Relaxed structures: HfRhAs

In HfRhAs, a fraction x of the Rh atoms was replaced by Ir. Every composition used one cell of 12 atoms with 4 of these sites, and the atoms and the lattice relaxed.

HfRhAs (F-43m), relaxed in PBEsol (VASP):
{"group": "F-43m", "cell": {"a": 6.005}, "sites": [["As", "4b", 0, 0, 0.5], ["Hf", "4a", 0, 0, 0], ["Rh", "4c", 0.25, 0.25, 0.25]]}

HfRhAs (F-43m), relaxed in LDA (GPAW):
{"group": "F-43m", "cell": {"a": 5.975}, "sites": [["As", "4b", 0, 0, 0.5], ["Hf", "4a", 0, 0, 0], ["Rh", "4c", 0.25, 0.25, 0.25]]}

HfRhAs (F-43m), relaxed in LAK (VASP):
{"group": "F-43m", "cell": {"a": 6.101}, "sites": [["As", "4b", 0, 0, 0.5], ["Hf", "4a", 0, 0, 0], ["Rh", "4c", 0.25, 0.25, 0.25]]}

HfRhAs (F-43m), relaxed in optB88-vdW (SIESTA):
{"group": "F-43m", "cell": {"a": 6.106}, "sites": [["As", "4b", 0, 0, 0.5], ["Hf", "4a", 0, 0, 0], ["Rh", "4c", 0.25, 0.25, 0.25]]}

Hf4IrRh3As4 (P-43m), relaxed in PBEsol (VASP):
{"group": "P-43m", "cell": {"a": 6.02}, "sites": [["As", "4e", 0.2494, 0.2494, 0.7506], ["Hf", "4e", 0.2486, 0.2486, 0.2486], ["Ir", "1b", 0.5, 0.5, 0.5], ["Rh", "3d", 0, 0, 0.5]]}

Hf4IrRh3As4 (P-43m), relaxed in LDA (GPAW):
{"group": "P-43m", "cell": {"a": 5.987}, "sites": [["As", "4e", 0.2497, 0.2497, 0.7503], ["Hf", "4e", 0.2487, 0.2487, 0.2487], ["Ir", "1b", 0.5, 0.5, 0.5], ["Rh", "3d", 0, 0, 0.5]]}

Hf4IrRh3As4 (P-43m), relaxed in LAK (VASP):
{"group": "P-43m", "cell": {"a": 6.109}, "sites": [["As", "4e", 0.2499, 0.2499, 0.7501], ["Hf", "4e", 0.2494, 0.2494, 0.2494], ["Ir", "1b", 0.5, 0.5, 0.5], ["Rh", "3d", 0, 0, 0.5]]}

Hf2IrRhAs2 (P-4m2), relaxed in r2SCAN (VASP):
{"group": "P-4m2", "cell": {"a": 4.288, "c": 6.062}, "sites": [["As", "2g", 0, 0.5, 0.7506], ["Hf", "2g", 0, 0.5, 0.2472], ["Ir", "1c", 0.5, 0.5, 0.5], ["Rh", "1a", 0, 0, 0]]}

Hf2IrRhAs2 (P-4m2), relaxed in PBEsol (VASP):
{"group": "P-4m2", "cell": {"a": 4.267, "c": 6.034}, "sites": [["As", "2g", 0, 0.5, 0.7511], ["Hf", "2g", 0, 0.5, 0.2471], ["Ir", "1c", 0.5, 0.5, 0.5], ["Rh", "1a", 0, 0, 0]]}

Hf2IrRhAs2 (P-4m2), relaxed in LDA (GPAW):
{"group": "P-4m2", "cell": {"a": 4.242, "c": 5.997}, "sites": [["As", "2g", 0, 0.5, 0.7505], ["Hf", "2g", 0, 0.5, 0.2472], ["Ir", "1c", 0.5, 0.5, 0.5], ["Rh", "1a", 0, 0, 0]]}

Hf2IrRhAs2 (P-4m2), relaxed in LAK (VASP):
{"group": "P-4m2", "cell": {"a": 4.325, "c": 6.117}, "sites": [["As", "2g", 0, 0.5, 0.7499], ["Hf", "2g", 0, 0.5, 0.2486], ["Ir", "1c", 0.5, 0.5, 0.5], ["Rh", "1a", 0, 0, 0]]}

Hf2IrRhAs2 (P-4m2), relaxed in optB88-vdW (SIESTA):
{"group": "P-4m2", "cell": {"a": 4.335, "c": 6.136}, "sites": [["As", "2g", 0, 0.5, 0.7527], ["Hf", "2g", 0, 0.5, 0.2489], ["Ir", "1c", 0.5, 0.5, 0.5], ["Rh", "1a", 0, 0, 0]]}

Hf4Ir3RhAs4 (P-43m), relaxed in PBEsol (VASP):
{"group": "P-43m", "cell": {"a": 6.051}, "sites": [["As", "4e", 0.2504, 0.2504, 0.7496], ["Hf", "4e", 0.2515, 0.2515, 0.2515], ["Ir", "3d", 0, 0, 0.5], ["Rh", "1b", 0.5, 0.5, 0.5]]}

Hf4Ir3RhAs4 (P-43m), relaxed in LDA (GPAW):
{"group": "P-43m", "cell": {"a": 6.012}, "sites": [["As", "4e", 0.2501, 0.2501, 0.7499], ["Hf", "4e", 0.2514, 0.2514, 0.2514], ["Ir", "3d", 0, 0, 0.5], ["Rh", "1b", 0.5, 0.5, 0.5]]}

Hf4Ir3RhAs4 (P-43m), relaxed in LAK (VASP):
{"group": "P-43m", "cell": {"a": 6.124}, "sites": [["As", "4e", 0.2498, 0.2498, 0.7502], ["Hf", "4e", 0.2509, 0.2509, 0.2509], ["Ir", "3d", 0, 0, 0.5], ["Rh", "1b", 0.5, 0.5, 0.5]]}

HfIrAs (F-43m), relaxed in PBEsol (VASP):
{"group": "F-43m", "cell": {"a": 6.065}, "sites": [["As", "4b", 0, 0, 0.5], ["Hf", "4a", 0, 0, 0], ["Ir", "4c", 0.25, 0.25, 0.25]]}

HfIrAs (F-43m), relaxed in LDA (GPAW):
{"group": "F-43m", "cell": {"a": 6.024}, "sites": [["As", "4b", 0, 0, 0.5], ["Hf", "4a", 0, 0, 0], ["Ir", "4c", 0.25, 0.25, 0.25]]}

HfIrAs (F-43m), relaxed in LAK (VASP):
{"group": "F-43m", "cell": {"a": 6.134}, "sites": [["As", "4b", 0, 0, 0.5], ["Hf", "4a", 0, 0, 0], ["Ir", "4c", 0.25, 0.25, 0.25]]}

HfIrAs (F-43m), relaxed in optB88-vdW (SIESTA):
{"group": "F-43m", "cell": {"a": 6.156}, "sites": [["As", "4b", 0, 0, 0.5], ["Hf", "4a", 0, 0, 0], ["Ir", "4c", 0.25, 0.25, 0.25]]}
